Relaxed structures: TaB2

A uniaxial stress strained TaB2 along [11-20]. Positive strain is tensile. The atoms and the rest of the lattice relaxed, so that the only stress is the imposed one.

TaB2 (P6/mmm), -1.2% uniaxial strain along [11-20], relaxed in PBEsol (our DFT code):
{"group": "Cmmm", "cell": {"a": 3.049, "b": 5.351, "c": 3.302}, "sites": [["B", "4j", 0, 0.3334, 0.5], ["Ta", "2a", 0, 0, 0]]}

TaB2 (P6/mmm), -1.2% uniaxial strain along [11-20], relaxed in PBE (GPAW):
{"group": "Cmmm", "cell": {"a": 3.06, "b": 5.372, "c": 3.345}, "sites": [["B", "4j", 0, 0.3334, 0.5], ["Ta", "2a", 0, 0, 0]]}

TaB2 (P6/mmm), -1.2% uniaxial strain along [11-20], relaxed in r2SCAN (our DFT code):
{"group": "Cmmm", "cell": {"a": 3.052, "b": 5.355, "c": 3.325}, "sites": [["B", "4j", 0, 0.3334, 0.5], ["Ta", "2a", 0, 0, 0]]}

TaB2 (P6/mmm), -2.4% uniaxial strain along [11-20], relaxed in PBEsol (our DFT code):
{"group": "Cmmm", "cell": {"a": 3.012, "b": 5.356, "c": 3.319}, "sites": [["B", "4j", 0, 0.3335, 0.5], ["Ta", "2a", 0, 0, 0]]}

TaB2 (P6/mmm), -2.4% uniaxial strain along [11-20], relaxed in PBE (GPAW):
{"group": "Cmmm", "cell": {"a": 3.023, "b": 5.377, "c": 3.363}, "sites": [["B", "4j", 0, 0.3334, 0.5], ["Ta", "2a", 0, 0, 0]]}

TaB2 (P6/mmm), -2.4% uniaxial strain along [11-20], relaxed in r2SCAN (our DFT code):
{"group": "Cmmm", "cell": {"a": 3.015, "b": 5.36, "c": 3.343}, "sites": [["B", "4j", 0, 0.3334, 0.5], ["Ta", "2a", 0, 0, 0]]}

TaB2 (P6/mmm), -3.6% uniaxial strain along [11-20], relaxed in PBEsol (our DFT code):
{"group": "Cmmm", "cell": {"a": 2.975, "b": 5.361, "c": 3.337}, "sites": [["B", "4j", 0, 0.3336, 0.5], ["Ta", "2a", 0, 0, 0]]}

TaB2 (P6/mmm), -3.6% uniaxial strain along [11-20], relaxed in PBE (GPAW):
{"group": "Cmmm", "cell": {"a": 2.986, "b": 5.382, "c": 3.381}, "sites": [["B", "4j", 0, 0.3336, 0.5], ["Ta", "2a", 0, 0, 0]]}

TaB2 (P6/mmm), -3.6% uniaxial strain along [11-20], relaxed in r2SCAN (our DFT code):
{"group": "Cmmm", "cell": {"a": 2.978, "b": 5.364, "c": 3.362}, "sites": [["B", "4j", 0, 0.3335, 0.5], ["Ta", "2a", 0, 0, 0]]}

TaB2 (P6/mmm), -3.6% uniaxial strain along [11-20], other dimensions held, relaxed in PBEsol (our DFT code):
{"group": "Cmmm", "cell": {"a": 2.975, "b": 5.345, "c": 3.285}, "sites": [["B", "4j", 0, 0.3335, 0.5], ["Ta", "2a", 0, 0, 0]]}

TaB2 (P6/mmm), -3.6% uniaxial strain along [11-20], other dimensions held, relaxed in PBE (GPAW):
{"group": "Cmmm", "cell": {"a": 2.986, "b": 5.365, "c": 3.328}, "sites": [["B", "4j", 0, 0.3335, 0.5], ["Ta", "2a", 0, 0, 0]]}

TaB2 (P6/mmm), -3.6% uniaxial strain along [11-20], other dimensions held, relaxed in r2SCAN (our DFT code):
{"group": "Cmmm", "cell": {"a": 2.978, "b": 5.35, "c": 3.307}, "sites": [["B", "4j", 0, 0.3334, 0.5], ["Ta", "2a", 0, 0, 0]]}
